Orthorhombic Ca3Mn2CoRu3Sb6 from first principles

This crystal was modelled from CaMnRuP2 (I-4m2) by replacing 33.3% of the Mn by Co in an ordered pattern, then replacing P by Sb.

We optimised the atoms and lattice with plane-wave PBEsol in VASP, keeping the symmetry. For comparison we relaxed it with the machine-learned potential MACE-MPA-0.

Computing times, on virtual CPUs of a shared Intel Xeon server
Method | k-points | One run
PBEsol (VASP) | 6×6×6 | not given
TM (VASP) | 6×6×6 | not given
MACE-MPA-0 | n/a | under 1 s on 1 CPU
PBEsol+DMFT (w2dynamics) | 6×6×6 | 19 min on 16 CPUs
One run is the wall time to compute the 15-atom cell from scratch, at fixed geometry with those k-points, plus any analysis of its bands, orbitals and charges, which differs between methods. DMFT's k-points and times are for primitive cells, which can have fewer atoms, and one run covers its bands and all the iterations of its loop.

The formation energy's elemental references include antiferromagnetic fcc Mn. The spins were started parallel, and another order may lie lower.

The crystal is orthorhombic, F222 (No. 22), with a = 5.980 Å, b = 11.600 Å, c = 17.952 Å. Its sites are Sb 16k (0.009, 0.1281, 0.3308), 8f (0, 0.1244, 0); Ca 8g (0, 0, 0.1668), 4b (0, 0, 1/2); Co 4c (1/4, 1/4, 1/4); Mn 8h (1/4, 1/4, 0.5843); Ru 4d (1/4, 1/4, 3/4), 8h (1/4, 1/4, 0.0815).

Property | Method and value
Formation energy (eV/atom) | MACE-MPA-0 gives −0.313
Volume per atom (Å³) | MACE-MPA-0 gives 21.36
Bulk modulus (GPa) | MACE-MPA-0 gives 77

Dynamical mean-field theory (PBEsol+DMFT in w2dynamics; U = 7.3 eV and J = 0.88 eV on Co d; U = 6 eV and J = 0.76 eV on Mn d; U = 4.7 eV and J = 0.62 eV on Ru d; a static U of 2 eV on Sb p) describes the paramagnet at 600 K. Such results depend on U and J, and some true Mott insulators stay metals. The paramagnet is a bad metal, in which d electrons of Mn scatter too strongly to form quasiparticles, so it has no mass enhancement. It has unscreened d moments of up to 3.0 μB.

At 0 K, MACE-MPA-0 finds no imaginary vibration in a supercell of 60 atoms.